Relaxed structures: Ga8Se5S3

One point defect at a time was put into Ga8Se5S3: Se vacancy (site 2 of 5); Se vacancy (site 4 of 5). The perfect cell has 48 atoms. Its lattice was held, and the atoms relaxed.

Ga8Se5S3 (P3m1), relaxed in rVV10:
{"group": "P3m1", "cell": {"a": 3.774, "c": 31.709}, "sites": [["Ga", "1a", 0, 0, 0.713], ["Ga", "1a", 0, 0, 0.791], ["Ga", "1b", "1/3", "2/3", 0.0397], ["Ga", "1b", "1/3", "2/3", 0.4653], ["Ga", "1b", "1/3", "2/3", 0.5435], ["Ga", "1b", "1/3", "2/3", 0.9614], ["Ga", "1c", "2/3", "1/3", 0.2091], ["Ga", "1c", "2/3", "1/3", 0.2871], ["S", "1a", 0, 0, 0.0723], ["S", "1a", 0, 0, 0.9289], ["S", "1c", "2/3", "1/3", 0.5761], ["Se", "1b", "1/3", "2/3", 0.171], ["Se", "1b", "1/3", "2/3", 0.3253], ["Se", "1b", "1/3", "2/3", 0.6749], ["Se", "1b", "1/3", "2/3", 0.8292], ["Se", "1c", "2/3", "1/3", 0.4272]]}

A neutral Se vacancy (site 2 of 5) in Ga8Se5S3 (P3m1), 48-atom cell, relaxed in r2SCAN+D3(BJ):
{"group": "P31m", "cell": {"a": 6.391, "c": 31.774}, "sites": [["Ga", "1a", 0, 0, 0.0371], ["Ga", "1a", 0, 0, 0.4597], ["Ga", "1a", 0, 0, 0.5362], ["Ga", "1a", 0, 0, 0.9602], ["Ga", "2b", "1/3", "2/3", 0.0372], ["Ga", "2b", "1/3", "2/3", 0.4602], ["Ga", "2b", "1/3", "2/3", 0.537], ["Ga", "2b", "1/3", "2/3", 0.9604], ["Ga", "3c", 0, 0.3333, 0.2105], ["Ga", "3c", 0, 0.3333, 0.287], ["Ga", "3c", 0, 0.6837, 0.7868], ["Ga", "3c", 0, 0.7191, 0.7096], ["S", "3c", 0, 0.3331, 0.0691], ["S", "3c", 0, 0.334, 0.9283], ["S", "3c", 0, 0.666, 0.428], ["Se", "1a", 0, 0, 0.1732], ["Se", "1a", 0, 0, 0.3242], ["Se", "1a", 0, 0, 0.8296], ["Se", "2b", "1/3", "2/3", 0.1732], ["Se", "2b", "1/3", "2/3", 0.3242], ["Se", "2b", "1/3", "2/3", 0.6768], ["Se", "2b", "1/3", "2/3", 0.821], ["Se", "3c", 0, 0.6682, 0.574]]}

A neutral Se vacancy (site 2 of 5) in Ga8Se5S3 (P3m1), 48-atom cell, relaxed in rVV10:
{"group": "P31m", "cell": {"a": 6.537, "c": 31.709}, "sites": [["Ga", "1a", 0, 0, 0.0377], ["Ga", "1a", 0, 0, 0.4586], ["Ga", "1a", 0, 0, 0.5367], ["Ga", "1a", 0, 0, 0.9592], ["Ga", "2b", "1/3", "2/3", 0.0379], ["Ga", "2b", "1/3", "2/3", 0.4592], ["Ga", "2b", "1/3", "2/3", 0.5376], ["Ga", "2b", "1/3", "2/3", 0.9595], ["Ga", "3c", 0, 0.3333, 0.2098], ["Ga", "3c", 0, 0.3333, 0.2879], ["Ga", "3c", 0, 0.6821, 0.7879], ["Ga", "3c", 0, 0.7174, 0.7088], ["S", "3c", 0, 0.3331, 0.0703], ["S", "3c", 0, 0.3341, 0.9268], ["S", "3c", 0, 0.6658, 0.4264], ["Se", "1a", 0, 0, 0.1716], ["Se", "1a", 0, 0, 0.3261], ["Se", "1a", 0, 0, 0.8314], ["Se", "2b", "1/3", "2/3", 0.1716], ["Se", "2b", "1/3", "2/3", 0.326], ["Se", "2b", "1/3", "2/3", 0.6747], ["Se", "2b", "1/3", "2/3", 0.8233], ["Se", "3c", 0, 0.6685, 0.5755]]}

A neutral Se vacancy (site 4 of 5) in Ga8Se5S3 (P3m1), 48-atom cell, relaxed in r2SCAN+D3(BJ):
{"group": "P31m", "cell": {"a": 6.391, "c": 31.774}, "sites": [["Ga", "1a", 0, 0, 0.0398], ["Ga", "1a", 0, 0, 0.4567], ["Ga", "1a", 0, 0, 0.5333], ["Ga", "1a", 0, 0, 0.9632], ["Ga", "2b", "1/3", "2/3", 0.0406], ["Ga", "2b", "1/3", "2/3", 0.4569], ["Ga", "2b", "1/3", "2/3", 0.5335], ["Ga", "2b", "1/3", "2/3", 0.9637], ["Ga", "3c", 0, 0.2809, 0.2059], ["Ga", "3c", 0, 0.3163, 0.283], ["Ga", "3c", 0, 0.6667, 0.7907], ["Ga", "3c", 0, 0.6667, 0.7143], ["S", "3c", 0, 0.3317, 0.0723], ["S", "3c", 0, 0.334, 0.9315], ["S", "3c", 0, 0.666, 0.4248], ["Se", "1a", 0, 0, 0.3259], ["Se", "1a", 0, 0, 0.677], ["Se", "1a", 0, 0, 0.828], ["Se", "2b", "1/3", "2/3", 0.1732], ["Se", "2b", "1/3", "2/3", 0.3172], ["Se", "2b", "1/3", "2/3", 0.677], ["Se", "2b", "1/3", "2/3", 0.828], ["Se", "3c", 0, 0.6669, 0.5707]]}

A neutral Se vacancy (site 4 of 5) in Ga8Se5S3 (P3m1), 48-atom cell, relaxed in rVV10:
{"group": "P31m", "cell": {"a": 6.537, "c": 31.709}, "sites": [["Ga", "1a", 0, 0, 0.0404], ["Ga", "1a", 0, 0, 0.4555], ["Ga", "1a", 0, 0, 0.5339], ["Ga", "1a", 0, 0, 0.9621], ["Ga", "2b", "1/3", "2/3", 0.0413], ["Ga", "2b", "1/3", "2/3", 0.4558], ["Ga", "2b", "1/3", "2/3", 0.5341], ["Ga", "2b", "1/3", "2/3", 0.9628], ["Ga", "3c", 0, 0.2828, 0.2049], ["Ga", "3c", 0, 0.3178, 0.2841], ["Ga", "3c", 0, 0.6666, 0.7918], ["Ga", "3c", 0, 0.6667, 0.7137], ["S", "3c", 0, 0.3314, 0.0735], ["S", "3c", 0, 0.3342, 0.93], ["S", "3c", 0, 0.6658, 0.4231], ["Se", "1a", 0, 0, 0.3276], ["Se", "1a", 0, 0, 0.6754], ["Se", "1a", 0, 0, 0.8299], ["Se", "2b", "1/3", "2/3", 0.171], ["Se", "2b", "1/3", "2/3", 0.3194], ["Se", "2b", "1/3", "2/3", 0.6754], ["Se", "2b", "1/3", "2/3", 0.8299], ["Se", "3c", 0, 0.667, 0.5722]]}
